Magnetic moments of ErCo9Si2 (I41/amd)

The starting structure is Materials Project mp-1191958.

Method
VASP relaxed the atoms and the lattice in PBE, with PBE PAW potentials (Si, Co, Er_3), a 520 eV cutoff, Gaussian smearing of 0.1 eV and 5×5×5 k-points along the computed cell's own vectors. The spins are collinear and spin–orbit coupling is left out, so no moment has an orbital part. An atom's moment is the part within a sphere round it, so the atoms' moments needn't add up to the cell's. In a test, such moments on V to Ni lay typically 0.2 to 0.4 μB from measured ordered moments.

Computing times, on virtual CPUs of a shared Intel Xeon server
Method | k-points | Work | Runs | Total CPU time
PBE (VASP) | 5×5×5 | 1 cell of 24 atoms, relaxed | 2 | 81 min
A total includes any relaxation, mostly from another method's geometry, and further runs for band edges, spin states, other properties or references, whose cells and meshes can differ.

The 4f electrons of Er are frozen in the core, as in Er³⁺, so no computed moment includes theirs. By Hund's rules the free ion has 9 μB, from spin and orbit together, and a crystal's field can lower that. The PBE formation energy is against the pure elements, each relaxed by the same method, and has no fitted corrections. In a test on known compounds, such values lay typically 0.05 eV per atom from measured enthalpies, and over 0.18 in one case of ten. It doesn't show whether the crystal is stable against other compounds.

Structure
The crystal is tetragonal (I41/amd). Its 24-atom cell in fractional coordinates:
a, b, c = 7.491, 7.491, 7.491 Å; α, β, γ = 100.04°, 100.04°, 130.63°
Si 0.875 0.625 0.75
Si 0.375 0.125 0.25
Si 0.875 0.125 0.75
Si 0.875 0.125 0.25
Co 0.75 0.25 0.5
Co 0 0 0
Co 0.0137 0.6848 0.0826
Co 0.6022 0.6848 0.6711
Co 0.4348 0.2637 0.5826
Co 0.6811 0.2637 0.8289
Co 0.0137 0.9311 0.3289
Co 0.6022 0.9311 0.9174
Co 0.4348 0.8522 0.1711
Co 0.6811 0.8522 0.4174
Co 0.7363 0.5652 0.4174
Co 0.1478 0.5652 0.8289
Co 0.3152 0.9863 0.9174
Co 0.0689 0.9863 0.6711
Co 0.7363 0.3189 0.1711
Co 0.1478 0.3189 0.5826
Co 0.3152 0.3978 0.3289
Co 0.0689 0.3978 0.0826
Er 0.5 0.5 0
Er 0.25 0.75 0.5

Spin moments in μB, without the 4f electrons of Er, in the same order of atoms:
PBE: −0.06 −0.06 −0.06 −0.06 0.96 0.96 1.11 1.11 1.11 1.11 1.11 1.11 1.11 1.11 1.11 1.11 1.11 1.11 1.11 1.11 1.11 1.11 −0.22 −0.22

Results
Net spin moment of the 24-atom cell, without the 4f electrons of Er: PBE gives 18.59 μB
Formation energy: PBE gives −0.321 eV/atom
Volume: PBE gives 12.08 Å³ per atom

In PBE the state given has parallel spins, and no gap or one of under 0.1 eV. Its spins started with sizes of 2.5 μB on Co. The crystal was relaxed from a start with parallel spins. No other order was tried, so the true one is left open. The relaxation kept the symmetry of the atoms and their starting spins. Any distortions of under 0.02 Å were then averaged out.